Relaxed structures from a DFT study of interstitial Si in Sb2Te3 (R-3m)

They can include metastable forms and reference structures, such as a clean host or a free molecule. Learned potentials proposed many of the starting structures, and made any amorphous part.

A periodic cell (Sb20SiTe30, charge +2), relaxed in r2SCAN+rVV10:
51
Lattice="10.7161 -3.7122 0 -4.2864 2.4748 -10.3073 0 14.8487 0" pbc="T T T"
Te 0.022 2.518 -10.295
Te -4.266 17.287 -10.296
Te -0.058 9.869 -10.233
Te 2.144 13.686 -10.187
Sb 6.484 8.611 -8.63
Sb 4.268 4.85 -8.358
Sb -2.186 8.535 -8.369
Sb 2.085 8.701 -8.367
Sb -2.088 16.122 -8.382
Sb 6.412 1.168 -8.295
Sb 0.005 4.984 -8.292
Sb 4.26 12.382 -8.335
Sb 0.051 12.457 -8.298
Sb 2.143 1.291 -8.201
Te 6.459 11.052 -6.751
Te 4.41 7.426 -6.728
Te -2.243 11.098 -6.714
Te 4.267 0.007 -6.575
Te -2.155 3.718 -6.615
Te 6.368 3.677 -6.643
Te -0.047 7.474 -6.624
Te 2.11 11.164 -6.621
Te -0.02 14.893 -6.566
Te 2.119 3.795 -6.539
Si 6.448 8.647 -5.163
Te 0.026 2.393 -3.774
Te 6.493 -1.205 -3.668
Te 4.299 2.467 -3.694
Te 8.594 2.466 -3.734
Te 2.165 6.146 -3.743
Te 0.036 9.87 -3.689
Te 2.192 13.56 -3.687
Te 6.4 6.266 -3.555
Te 4.386 9.938 -3.596
Te 8.451 9.896 -3.582
Sb 0.001 4.899 -2.109
Sb 8.598 -2.368 -1.954
Sb 2.141 1.198 -2.024
Sb 6.447 1.304 -2.012
Sb 8.602 4.939 -1.975
Sb 2.099 8.587 -2.018
Sb 4.226 4.912 -1.925
Sb 0.054 12.335 -1.944
Sb 4.328 12.489 -1.946
Sb 6.371 8.716 -1.687
Te 0.001 7.348 -0.122
Te 2.203 11.165 -0.077
Te 8.574 0 -0.003
Te 2.121 3.665 -0.014
Te 6.41 3.747 -0.015
Te 8.573 7.425 -0.003

A periodic cell (Sb20SiTe30, charge +4), relaxed in r2SCAN+rVV10:
51
Lattice="10.7161 -3.7122 0 -4.2864 2.4748 -10.3073 0 14.8487 0" pbc="T T T"
Te 4.335 2.589 -10.275
Te -2.15 6.123 -10.293
Te 2.136 6.186 -10.278
Te 6.421 6.166 -10.286
Te -0.022 9.854 -10.293
Te 2.122 13.628 -10.244
Sb 2.309 1.416 -8.492
Sb -2.162 8.378 -8.459
Sb 6.337 8.634 -8.498
Sb 4.129 12.501 -8.52
Sb -2.152 16.204 -8.502
Sb 0.079 12.23 -8.374
Sb 0.042 4.931 -8.304
Sb 2.124 8.623 -8.291
Sb 6.443 1.179 -8.248
Sb 4.311 5.043 -8.197
Te 4.242 0.014 -6.663
Te -2.142 3.689 -6.642
Te 2.152 3.714 -6.608
Te 6.435 3.703 -6.607
Te -0.041 7.407 -6.626
Te 4.283 7.499 -6.586
Te 2.141 11.138 -6.648
Te 6.475 11.119 -6.637
Te -2.184 11.174 -6.601
Te -0.083 14.813 -6.644
Si -2.173 13.608 -5.869
Te 6.472 -1.162 -3.671
Te 4.312 2.449 -3.71
Te 0.002 2.513 -3.66
Te 8.592 2.48 -3.689
Te 2.207 6.165 -3.735
Te 6.439 6.153 -3.672
Te 0.004 9.841 -3.68
Te 4.278 9.88 -3.704
Te 2.179 13.562 -3.725
Te 8.571 9.942 -3.38
Sb 2.142 1.187 -2.082
Sb 0.074 5.042 -2.083
Sb 4.251 12.41 -2.067
Sb 6.441 1.325 -1.98
Sb 4.311 4.891 -1.988
Sb 8.568 4.943 -1.954
Sb 6.231 8.547 -1.963
Sb 2.114 8.65 -2.017
Sb 8.552 -2.192 -1.903
Sb 0.14 12.211 -1.85
Te 0.009 0.009 -0.011
Te 4.301 0.011 0.001
Te 8.568 7.426 -0.001
Te 2.189 11.112 -0.037

A periodic cell (Sb20SiTe30), relaxed in r2SCAN+rVV10:
51
Lattice="10.7161 -3.7122 0 -4.2864 2.4748 -10.3073 0 14.8487 0" pbc="T T T"
Te 4.264 9.914 -10.285
Te -4.245 10.016 -10.283
Sb 2.185 1.188 -8.455
Sb 6.464 1.129 -8.404
Sb -0.001 4.858 -8.431
Sb 4.283 4.95 -8.377
Sb 2.113 8.633 -8.379
Sb 6.269 8.691 -8.385
Sb 4.122 12.415 -8.441
Sb -2.201 8.534 -8.283
Sb -2.399 15.91 -8.19
Sb -0.232 12.252 -8.108
Te 2.221 3.716 -6.778
Te 4.341 0.047 -6.721
Te -2.16 3.614 -6.681
Te 6.415 3.646 -6.672
Te -0.01 7.335 -6.667
Te 4.211 7.471 -6.629
Te -2.291 10.932 -6.567
Te 2.033 11.173 -6.626
Te 6.128 11.228 -6.618
Si -1.182 14.169 -6.518
Te 0.8 0.667 -5.937
Te 8.704 9.89 -4.039
Te 4.274 9.831 -3.776
Te 6.394 -1.262 -3.714
Te 4.268 2.409 -3.734
Te 2.119 6.134 -3.691
Te 6.442 6.155 -3.735
Te 0.018 9.84 -3.745
Te 2.256 13.546 -3.672
Te 8.563 2.487 -3.638
Te -0.015 2.717 -3.542
Sb 6.266 8.613 -2.059
Sb 0.113 12.331 -2.062
Sb 8.554 -2.462 -2.032
Sb 6.334 1.192 -1.998
Sb 2.146 1.255 -1.958
Sb 4.251 4.942 -2.023
Sb 8.558 4.954 -1.998
Sb 2.089 8.628 -2.047
Sb 4.278 12.303 -1.972
Sb -0.087 5.028 -1.861
Te 4.327 7.387 -0.162
Te 2.195 3.7 -0.059
Te 2.075 11.118 -0.126
Te 6.372 11.103 -0.075
Te 10.651 11.106 -0.073
Te 4.223 -0.086 -0.036
Te 8.579 0.024 -0.031
Te 6.426 3.689 -0.022

A periodic cell (Sb20SiTe30, charge +1, atomic moments summing to 0.6 μB), relaxed in r2SCAN+rVV10:
51
Lattice="10.7161 -3.7122 0 -4.2864 2.4748 -10.3073 0 14.8487 0" pbc="T T T"
Te 4.253 9.896 -10.288
Te -4.27 9.994 -10.301
Sb 2.2 1.225 -8.462
Sb 6.45 1.149 -8.385
Sb -0.018 4.867 -8.435
Sb 4.266 4.964 -8.398
Sb 2.103 8.623 -8.38
Sb 6.294 8.672 -8.367
Sb 4.145 12.398 -8.426
Sb -2.215 8.516 -8.344
Sb -0.184 12.273 -8.16
Sb -2.391 15.958 -8.187
Te 2.19 3.754 -6.765
Te 4.327 0.046 -6.713
Te -2.174 3.65 -6.657
Te 6.396 3.673 -6.682
Te -0.048 7.34 -6.69
Te 4.216 7.438 -6.64
Te -2.237 10.922 -6.648
Te 2.032 11.139 -6.64
Te 6.147 11.218 -6.605
Si -1.21 14.167 -6.484
Te 0.83 0.58 -5.914
Te 8.709 9.907 -3.978
Te 4.272 9.81 -3.756
Te 6.396 -1.278 -3.707
Te 4.268 2.412 -3.739
Te 8.557 2.495 -3.669
Te 2.118 6.179 -3.693
Te 6.435 6.182 -3.711
Te 0.012 9.852 -3.72
Te -0.011 2.683 -3.607
Te 2.255 13.483 -3.65
Sb 8.546 -2.434 -2.04
Sb 2.158 1.235 -1.98
Sb 6.348 1.198 -2
Sb 4.246 4.934 -2.028
Sb 8.55 4.96 -1.996
Sb 6.295 8.616 -2.032
Sb 2.094 8.653 -2.024
Sb 0.091 12.322 -2.023
Sb 4.282 12.285 -1.951
Sb -0.065 5.046 -1.943
Te 2.171 3.68 -0.095
Te 4.326 7.399 -0.123
Te 2.074 11.124 -0.081
Te 4.229 -0.081 -0.045
Te 8.583 0.018 -0.048
Te 6.4 3.691 -0.037
Te 6.392 11.121 -0.04
Te 10.666 11.103 -0.026

A periodic cell (Sb20SiTe30, charge +3, atomic moments summing to 0.5 μB), relaxed in r2SCAN+rVV10:
51
Lattice="10.7161 -3.7122 0 -4.2864 2.4748 -10.3073 0 14.8487 0" pbc="T T T"
Te -4.272 2.498 -10.298
Te 4.321 2.597 -10.269
Te 2.145 6.197 -10.29
Te 2.149 13.638 -10.255
Sb 6.356 8.625 -8.511
Sb 4.151 12.494 -8.479
Sb -2.142 16.201 -8.485
Sb 2.266 1.376 -8.447
Sb -2.176 8.425 -8.396
Sb 0.076 12.254 -8.383
Sb 6.44 1.202 -8.255
Sb 0.039 4.932 -8.324
Sb 2.125 8.636 -8.305
Sb 4.298 5.041 -8.206
Te 4.244 0.019 -6.651
Te -2.175 11.136 -6.67
Te 6.462 11.123 -6.662
Te -2.141 3.708 -6.64
Te 2.146 3.726 -6.606
Te 6.418 3.724 -6.581
Te -0.036 7.412 -6.627
Te 4.278 7.503 -6.594
Te 2.137 11.148 -6.649
Te -0.049 14.83 -6.649
Si -2.168 13.599 -5.846
Te 6.473 -1.183 -3.661
Te 4.322 2.44 -3.727
Te -0.009 2.479 -3.688
Te 8.609 2.465 -3.699
Te 6.44 6.147 -3.686
Te 2.197 6.163 -3.734
Te 0.009 9.881 -3.681
Te 4.278 9.851 -3.709
Te 2.182 13.556 -3.712
Te 8.575 9.948 -3.34
Sb 2.139 1.228 -2.076
Sb 0.071 4.992 -2.079
Sb 4.255 12.398 -2.069
Sb 6.438 1.317 -1.993
Sb 4.296 4.901 -1.99
Sb 8.577 4.941 -1.972
Sb 2.108 8.64 -2.013
Sb 8.541 -2.204 -1.862
Sb 6.23 8.537 -1.95
Sb 0.138 12.238 -1.846
Te 4.311 0.002 -0.009
Te 2.144 3.655 -0.011
Te 10.706 3.674 -0.007
Te 4.25 7.367 -0.003
Te 8.558 7.425 -0.012
Te 2.194 11.108 -0.033

A periodic cell (Sb20SiTe30, charge +2), relaxed in r2SCAN+rVV10:
51
Lattice="10.7161 -3.7122 0 -4.2864 2.4748 -10.3073 0 14.8487 0" pbc="T T T"
Te 4.353 2.462 -10.281
Te 2.179 6.206 -10.3
Te -2.071 6.275 -10.278
Te 2.182 13.635 -10.299
Te 0.037 2.569 -10.184
Te -2.165 13.601 -10.235
Sb 4.376 12.324 -8.581
Sb 6.57 1.318 -8.39
Sb 6.431 8.598 -8.37
Sb 2.135 1.293 -8.342
Sb 4.319 4.92 -8.311
Sb 2.139 8.564 -8.328
Sb -2.116 8.749 -8.267
Sb 0.016 12.4 -8.349
Sb 0.043 5.002 -8.186
Sb -2.06 16.129 -8.237
Te 4.348 -0.032 -6.761
Te 6.38 11.114 -6.711
Te 2.281 11.168 -6.721
Te 2.169 3.752 -6.569
Te 6.461 3.751 -6.61
Te 4.264 7.426 -6.642
Te -2.156 11.231 -6.613
Te 0.013 14.884 -6.602
Te -2.119 3.767 -6.548
Te -0.002 7.528 -6.527
Si 4.25 12.621 -5.087
Te 8.636 2.408 -3.757
Te 0.101 2.454 -3.654
Te 4.393 2.527 -3.664
Te 2.2 6.198 -3.701
Te 6.496 6.208 -3.74
Te 0.046 9.872 -3.729
Te 8.647 9.886 -3.665
Te 6.315 -1.199 -3.583
Te 4.278 10.014 -3.571
Te 2.274 13.695 -3.569
Sb 8.606 4.901 -2.089
Sb 0.041 4.95 -2.004
Sb 4.364 5.045 -2.037
Sb 6.456 8.702 -1.996
Sb -0.044 12.254 -1.958
Sb 8.719 -2.529 -1.9
Sb 6.485 1.347 -1.939
Sb 2.248 1.41 -1.908
Sb 2.148 8.647 -1.931
Sb 4.278 12.426 -1.663
Te 0.097 0.045 -0.069
Te 8.587 7.376 -0.115
Te 0.016 7.416 -0.007
Te 4.304 7.476 -0.012

A periodic cell (Sb20SiTe30), relaxed in r2SCAN+rVV10:
51
Lattice="10.7161 -3.7122 0 -4.2864 2.4748 -10.3073 0 14.8487 0" pbc="T T T"
Te -2.101 13.521 -10.259
Te 2.141 13.58 -10.268
Te 6.428 6.2 -10.193
Te 2.186 6.366 -10.213
Te 0.021 9.948 -10.184
Te 4.322 9.996 -10.19
Sb 0.045 4.897 -8.455
Sb -2.124 16.089 -8.512
Sb 2.063 1.187 -8.434
Sb 6.421 1.218 -8.424
Sb 4.259 4.861 -8.357
Sb 6.453 8.554 -8.253
Sb 0.02 12.414 -8.293
Sb -2.098 8.608 -8.215
Sb 2.204 8.711 -8.176
Sb 4.201 12.477 -8.233
Te -2.071 3.708 -6.866
Te 4.128 0.176 -6.687
Te 2.069 3.687 -6.703
Te -0.054 14.944 -6.663
Te 6.402 3.616 -6.648
Te 4.287 7.332 -6.589
Te 0.005 7.39 -6.585
Te -2.169 11.125 -6.562
Te 2.132 11.232 -6.495
Te 6.404 11.398 -6.345
Te 6.54 0.022 -4.305
Si 6.462 12.442 -3.957
Te -0.042 2.449 -3.763
Te 2.209 13.562 -3.781
Te 4.246 9.606 -3.712
Te 8.748 9.6 -3.741
Te 2.108 6.171 -3.625
Te 6.492 6.152 -3.595
Te 0.084 9.835 -3.648
Te 4.202 2.708 -3.538
Te 8.558 2.692 -3.487
Sb 8.569 -2.739 -2.34
Sb 4.36 12.152 -2.322
Sb 2.11 1.214 -1.95
Sb -0.067 4.878 -1.95
Sb 4.234 5.056 -1.885
Sb 6.473 8.549 -1.887
Sb 2.142 8.594 -1.888
Sb 0.144 12.306 -1.938
Sb 6.407 1.518 -1.824
Sb 8.663 5.095 -1.814
Te 4.199 -0.056 -0.125
Te 8.493 -0.022 -0.08
Te -0.021 14.833 -0.062
Te 2.108 3.752 -0.012

A periodic cell (Sb20SiTe30), relaxed in r2SCAN+rVV10:
51
Lattice="10.7161 -3.7122 0 -4.2864 2.4748 -10.3073 0 14.8487 0" pbc="T T T"
Te 0.047 2.454 -10.299
Te -2.135 6.131 -10.276
Te 2.176 6.143 -10.286
Te -4.214 9.911 -10.298
Te -2.086 13.612 -10.283
Te 2.191 13.62 -10.264
Te 6.449 -1.122 -10.173
Te 4.329 2.525 -10.237
Te 4.304 9.978 -10.243
Sb -2.194 8.694 -8.361
Sb 2.134 8.686 -8.418
Sb 6.404 8.676 -8.424
Sb -0.078 12.426 -8.384
Sb 2.18 1.244 -8.256
Sb -0.049 4.861 -8.256
Sb 4.344 5.003 -8.312
Sb 4.394 12.448 -8.26
Sb -2.122 16.063 -8.271
Sb 6.45 1.349 -8.213
Te 4.308 7.483 -6.661
Te -2.248 11.19 -6.744
Te 2.137 3.718 -6.602
Te 6.476 11.152 -6.591
Te 0.002 14.841 -6.595
Te 4.305 0.047 -6.531
Te -2.136 3.754 -6.547
Te 6.44 3.815 -6.524
Te 0.089 7.486 -6.544
Te 2.114 11.097 -6.531
Si 1.178 9.27 -4.831
Te -0.741 10.478 -3.776
Te 6.51 -1.244 -3.698
Te 4.354 2.411 -3.673
Te 0.048 2.451 -3.66
Te 2.282 5.958 -3.727
Te 4.528 9.875 -3.695
Te 8.643 2.467 -3.646
Te 6.371 6.104 -3.606
Te 2.166 13.55 -3.642
Te 8.597 10.024 -3.53
Sb 2.297 8.597 -2.484
Sb 2.189 1.245 -1.996
Sb 8.562 -2.364 -1.923
Sb 6.448 1.248 -1.942
Sb 0.028 4.926 -1.924
Sb 4.294 4.894 -1.89
Sb 8.459 4.907 -1.901
Sb 4.333 12.441 -1.933
Sb 6.464 8.692 -1.844
Sb -0.038 12.577 -1.775
Te 4.27 7.417 -0.017

A periodic cell (Sb38SiTe57, charge +2), relaxed in r2SCAN+rVV10:
96
Lattice="-4.2864 9.8991 -10.3073 -15.0026 3.7122 0 -4.2864 12.3739 10.3073" pbc="T T T"
Te -4.297 9.905 -10.277
Sb -12.892 12.346 -8.332
Sb -17.18 12.369 -8.336
Sb -8.585 12.394 -8.273
Te -12.864 14.834 -6.669
Te -17.142 14.857 -6.665
Te -4.27 7.408 -6.62
Te -15.015 11.138 -6.648
Te -10.728 11.157 -6.622
Te -6.413 11.167 -6.622
Te -8.598 14.894 -6.647
Te -10.742 6.167 -3.669
Te -6.427 6.176 -3.669
Te -12.883 9.927 -3.665
Te -8.58 9.907 -3.685
Te -4.268 9.903 -3.675
Te -6.421 13.639 -3.673
Te -17.119 17.354 -3.654
Te -17.146 9.91 -3.636
Te -15.045 13.657 -3.646
Te -10.727 13.656 -3.642
Te -8.563 17.338 -3.608
Te -12.874 17.423 -3.527
Sb -8.569 4.931 -2.025
Sb -4.269 4.985 -1.955
Sb -14.979 8.679 -1.952
Sb -10.724 8.667 -2.02
Sb -6.429 8.667 -2.004
Sb -17.171 12.381 -1.965
Sb -12.878 12.422 -2.011
Sb -8.565 12.378 -1.999
Sb -19.267 16.114 -2.031
Sb -12.862 4.954 -1.946
Sb -15.055 16.087 -1.92
Sb -10.631 16.092 -1.897
Sb -6.428 16.092 -1.949
Sb -17.178 19.797 -1.91
Sb -8.518 19.802 -1.899
Sb -12.833 19.801 -1.625
Te -8.584 7.374 -0.079
Te -10.764 11.165 -0.074
Te -6.405 11.159 -0.063
Te -10.717 3.711 0.011
Te -6.436 3.713 0.008
Te -2.153 3.72 0.003
Te -12.857 7.427 -0.016
Te -4.302 7.438 -0.009
Te -15.006 11.148 0.014
Te -8.568 14.847 -0.007
Te -17.167 14.86 0.018
Te -12.865 14.854 0.037
Te -19.27 18.554 0.011
Te -21.438 22.271 0.008
Te -17.144 22.269 0.028
Te -15.035 18.547 0.089
Te -10.676 18.539 0.1
Te -12.857 22.325 0.093
Sb -8.605 9.899 1.64
Sb -10.728 6.121 1.93
Sb -6.488 6.129 1.934
Sb -12.922 9.898 1.918
Sb -4.257 9.913 1.93
Sb -10.802 13.61 1.928
Sb -15.013 6.19 1.962
Sb -17.18 9.923 1.972
Sb -15.005 13.611 1.979
Sb -6.381 13.617 1.95
Sb -12.875 17.329 2.026
Sb -8.564 17.283 2.037
Sb -19.275 21.038 1.988
Sb -15.017 21.044 2.022
Sb -10.715 21.036 2.038
Sb -17.169 17.303 2.059
Te -8.56 12.274 3.55
Te -15.012 8.679 3.636
Te -10.649 8.698 3.559
Te -6.535 8.709 3.563
Te -17.165 12.385 3.649
Te -12.871 12.359 3.636
Te -19.322 16.061 3.68
Te -15.013 16.063 3.702
Te -10.713 16.05 3.673
Te -6.394 16.051 3.673
Te -17.173 19.806 3.696
Te -12.864 19.807 3.702
Si -8.561 9.891 5.157
Te -14.991 11.131 6.679
Te -17.148 14.835 6.687
Te -12.845 14.801 6.657
Te -8.578 14.868 6.689
Te -19.306 18.563 6.685
Te -10.616 11.089 6.76
Te -6.503 11.101 6.77
Sb -14.981 13.595 8.354
Sb -10.671 13.659 8.381
Sb -6.43 13.687 8.399

A periodic cell (Sb38SiTe57, charge +4), relaxed in r2SCAN+rVV10:
96
Lattice="-4.2864 9.8991 -10.3073 -15.0026 3.7122 0 -4.2864 12.3739 10.3073" pbc="T T T"
Sb -12.905 12.333 -8.333
Sb -8.526 12.338 -8.326
Sb -17.147 12.395 -8.338
Te -4.267 7.445 -6.656
Te -10.694 11.156 -6.659
Te -12.843 14.818 -6.698
Te -8.581 14.828 -6.694
Te -17.144 14.858 -6.651
Te -15.004 11.14 -6.632
Te -6.392 11.142 -6.643
Te -10.714 6.201 -3.664
Te -6.445 6.206 -3.693
Te -17.14 9.932 -3.662
Te -12.853 9.942 -3.682
Te -8.588 9.916 -3.692
Te -4.29 9.91 -3.682
Te -15.025 13.64 -3.692
Te -10.736 13.649 -3.689
Te -6.447 13.617 -3.699
Te -12.892 17.339 -3.678
Te -8.538 17.342 -3.65
Te -17.174 17.374 -3.714
Sb -15.086 16.137 -2.114
Sb -8.563 4.948 -2.037
Sb -4.285 5.006 -2.038
Sb -14.943 8.738 -1.959
Sb -10.702 8.682 -2.011
Sb -6.435 8.702 -2.009
Sb -17.156 12.382 -1.976
Sb -12.879 12.419 -2.04
Sb -8.585 12.394 -2.021
Sb -19.349 16.082 -2.016
Sb -10.697 16.143 -2.035
Sb -6.413 16.085 -2.011
Sb -17.18 19.869 -2.032
Sb -12.822 4.99 -1.937
Sb -12.91 19.763 -1.928
Sb -8.333 19.744 -1.824
Te -6.445 11.168 -0.078
Te -14.982 3.742 0.019
Te -10.701 3.721 -0.008
Te -6.419 3.691 0.017
Te -2.134 3.806 0.009
Te -8.583 7.43 -0.028
Te -12.854 7.456 -0.002
Te -4.289 7.451 -0.011
Te -15.008 11.189 -0.003
Te -10.747 11.167 -0.032
Te -17.156 14.889 -0.006
Te -12.904 14.906 0.009
Te -8.593 14.887 -0.044
Te -19.273 18.581 -0.004
Te -15 18.591 -0.02
Te -10.729 18.593 -0.027
Te -21.373 22.261 -0.006
Te -17.124 22.277 -0.001
Te -12.845 22.271 -0.009
Sb -6.456 5.955 1.807
Sb -8.717 9.844 1.765
Sb -4.253 9.89 1.761
Sb -10.938 13.726 1.767
Sb -6.442 13.748 1.762
Sb -16.971 17.435 1.834
Sb -14.99 6.201 1.971
Sb -10.742 6.182 1.97
Sb -12.926 9.921 1.955
Sb -17.149 9.972 2.042
Sb -15.043 13.639 1.964
Sb -12.822 17.41 1.992
Sb -8.6 17.359 1.966
Sb -19.224 21.019 2.038
Sb -14.943 21.124 1.954
Sb -10.684 21.052 1.976
Te -10.729 8.683 3.586
Te -6.452 8.745 3.622
Te -17.194 12.433 3.633
Te -12.884 12.437 3.601
Te -8.549 12.369 3.618
Te -19.371 16.09 3.619
Te -10.736 16.11 3.609
Te -6.445 16.106 3.596
Te -14.994 16.153 3.621
Te -17.092 19.809 3.638
Te -15.002 8.692 3.67
Te -12.84 19.849 3.666
Si -6.469 11.159 4.382
Te -10.736 11.147 6.623
Te -15.002 11.175 6.633
Te -12.835 14.861 6.638
Te -17.102 14.865 6.687
Te -8.551 14.903 6.683
Te -19.268 18.634 6.684
Te -6.376 11.207 6.878
Sb -10.681 13.559 8.297
Sb -14.949 13.669 8.358
Sb -6.359 13.901 8.473

A periodic cell (Sb38SiTe57), relaxed in r2SCAN+rVV10:
96
Lattice="-4.2864 9.8991 -10.3073 -15.0026 3.7122 0 -4.2864 12.3739 10.3073" pbc="T T T"
Sb -8.57 12.194 -8.365
Sb -17.17 12.302 -8.416
Sb -12.889 12.353 -8.376
Te -4.288 7.364 -6.726
Te -15.015 11.113 -6.702
Te -10.726 11.055 -6.7
Te -6.449 11.05 -6.687
Te -12.89 14.879 -6.679
Te -17.172 14.836 -6.634
Te -8.566 15.163 -6.363
Si -8.552 16.205 -4.013
Te -10.85 13.355 -3.787
Te -6.335 13.357 -3.756
Te -12.754 17.36 -3.797
Te -10.706 6.223 -3.65
Te -6.418 6.176 -3.651
Te -12.93 9.878 -3.653
Te -4.269 9.87 -3.652
Te -15.058 13.631 -3.727
Te -17.126 17.358 -3.717
Te -8.577 9.839 -3.637
Te -17.146 9.905 -3.632
Sb -10.63 15.806 -2.363
Sb -6.464 15.886 -2.402
Sb -14.928 16.098 -2.074
Sb -12.819 19.777 -2.056
Sb -8.532 4.929 -1.958
Sb -6.402 8.625 -1.954
Sb -10.777 8.684 -1.999
Sb -17.141 12.385 -1.966
Sb -12.933 12.382 -1.986
Sb -19.199 16.067 -1.992
Sb -17.154 19.822 -2.038
Sb -4.282 4.999 -1.914
Sb -12.8 5.084 -1.918
Sb -15.038 8.68 -1.899
Sb -8.578 12.251 -1.921
Sb -8.56 20.05 -1.83
Te -6.428 11.147 -0.071
Te -10.803 11.194 -0.109
Te -8.541 14.832 -0.08
Te -17.055 14.87 -0.054
Te -12.81 14.888 -0.146
Te -10.669 18.538 -0.118
Te -14.995 18.584 -0.091
Te -21.442 22.267 -0.072
Te -10.71 3.75 0.018
Te -6.442 3.732 -0.007
Te -8.588 7.409 0.005
Te -4.268 7.465 0.014
Te -19.265 18.564 -0.047
Te -17.156 22.292 -0.03
Te -12.863 22.331 0.043
Te -2.178 3.849 0.124
Te -15.002 3.876 0.093
Te -12.879 7.524 0.082
Te -15.027 11.149 0.066
Sb -8.692 9.946 1.832
Sb -10.696 20.919 1.847
Sb -6.558 6.283 1.929
Sb -4.223 9.973 1.889
Sb -10.675 13.647 1.859
Sb -6.461 13.636 1.851
Sb -14.858 13.686 1.864
Sb -12.887 17.326 1.931
Sb -8.593 17.284 1.885
Sb -17.198 17.362 1.856
Sb -19.331 21.022 1.9
Sb -15.069 20.973 1.923
Sb -10.817 6.194 2.023
Sb -15.044 6.238 2.062
Sb -12.885 9.927 2.065
Sb -17.072 10.086 2.086
Te -6.589 8.807 3.43
Te -8.567 12.412 3.556
Te -12.773 12.456 3.634
Te -17.003 12.588 3.614
Te -19.268 16.118 3.58
Te -14.96 16.134 3.59
Te -10.698 16.096 3.582
Te -6.433 16.078 3.588
Te -17.185 19.794 3.605
Te -12.866 19.772 3.581
Te -10.691 8.724 3.667
Te -14.985 8.78 3.765
Te -4.49 8.736 5.946
Te -15.042 11.207 6.557
Te -10.709 11.19 6.631
Te -12.86 14.868 6.647
Te -8.569 14.931 6.681
Te -19.295 18.63 6.705
Te -6.44 11.419 6.79
Te -17.101 15.072 6.762
Sb -10.748 13.676 8.32
Sb -15.046 13.654 8.38
Sb -6.452 13.817 8.428

A periodic cell (Sb38SiTe57, charge +1, atomic moments summing to 0.6 μB), relaxed in r2SCAN+rVV10:
96
Lattice="-4.2864 9.8991 -10.3073 -15.0026 3.7122 0 -4.2864 12.3739 10.3073" pbc="T T T"
Sb -12.904 12.307 -8.369
Sb -8.576 12.321 -8.394
Sb -17.192 12.352 -8.375
Te -4.274 7.394 -6.675
Te -15.024 11.111 -6.69
Te -10.691 11.148 -6.677
Te -6.432 11.128 -6.678
Te -17.186 14.813 -6.667
Te -12.887 14.778 -6.696
Te -8.603 14.798 -6.695
Te -6.447 6.202 -3.66
Te -15.06 13.602 -3.663
Te -12.916 17.261 -3.655
Te -8.552 17.29 -3.658
Te -10.724 6.183 -3.642
Te -12.878 9.93 -3.636
Te -8.594 9.894 -3.65
Te -4.335 9.891 -3.634
Te -17.151 9.974 -3.608
Te -10.732 13.616 -3.64
Te -6.489 13.582 -3.642
Te -17.238 17.286 -3.648
Sb -8.548 4.903 -2.033
Sb -10.728 8.662 -2.004
Sb -12.866 12.428 -2.008
Sb -15.104 16.036 -1.958
Sb -6.453 16.057 -1.97
Sb -13.019 19.67 -2.042
Sb -8.464 19.779 -2.01
Sb -12.817 4.988 -1.864
Sb -4.309 5.032 -1.936
Sb -6.466 8.684 -1.918
Sb -15.009 8.794 -1.865
Sb -17.195 12.407 -1.942
Sb -8.587 12.351 -1.912
Sb -19.364 16.066 -1.95
Sb -10.677 16.088 -1.928
Sb -17.246 19.727 -1.943
Te -6.437 3.633 -0.065
Te -14.928 18.602 -0.116
Te -21.457 22.265 -0.051
Te -12.776 22.273 -0.07
Te -10.706 3.686 -0.012
Te -2.155 3.727 -0.025
Te -12.871 7.445 0.005
Te -8.616 7.39 -0.001
Te -4.329 7.427 0.004
Te -10.779 11.121 0.003
Te -6.484 11.116 0.032
Te -8.593 14.826 -0.015
Te -17.216 14.893 0.041
Te -12.927 14.882 -0.029
Te -19.325 18.534 0.011
Te -10.638 18.578 -0.036
Te -17.081 22.214 0.015
Te -15.048 11.236 0.074
Sb -6.496 6.044 1.89
Sb -15.036 6.155 1.935
Sb -8.756 9.788 1.887
Sb -10.848 13.617 1.886
Sb -15.092 13.668 1.946
Sb -8.592 17.285 1.934
Sb -17.066 17.397 1.857
Sb -12.754 17.368 1.918
Sb -14.907 21.127 1.911
Sb -10.779 6.124 1.961
Sb -17.217 9.942 1.99
Sb -12.977 9.909 2
Sb -19.279 20.983 1.954
Sb -10.701 21.015 1.954
Sb -4.583 9.809 2.288
Sb -6.63 13.416 2.294
Te -17.025 19.917 3.55
Te -10.796 8.61 3.629
Te -12.922 12.416 3.63
Te -10.72 16.087 3.621
Te -14.887 16.223 3.552
Te -12.805 19.818 3.644
Te -6.627 8.402 3.681
Te -15.063 8.653 3.651
Te -8.867 12.345 3.684
Te -17.214 12.41 3.707
Te -6.411 16.052 3.684
Si -5.35 11.758 3.978
Te -18.233 16.682 4.422
Te -6.274 11.24 6.343
Te -10.773 11.059 6.632
Te -12.842 14.796 6.647
Te -8.564 14.91 6.636
Te -15.014 11.111 6.658
Te -16.97 14.764 6.762
Te -19.267 18.794 6.757
Sb -10.638 13.573 8.295
Sb -6.403 13.756 8.278
Sb -14.908 13.53 8.415
Te -19.284 16.095 10.28
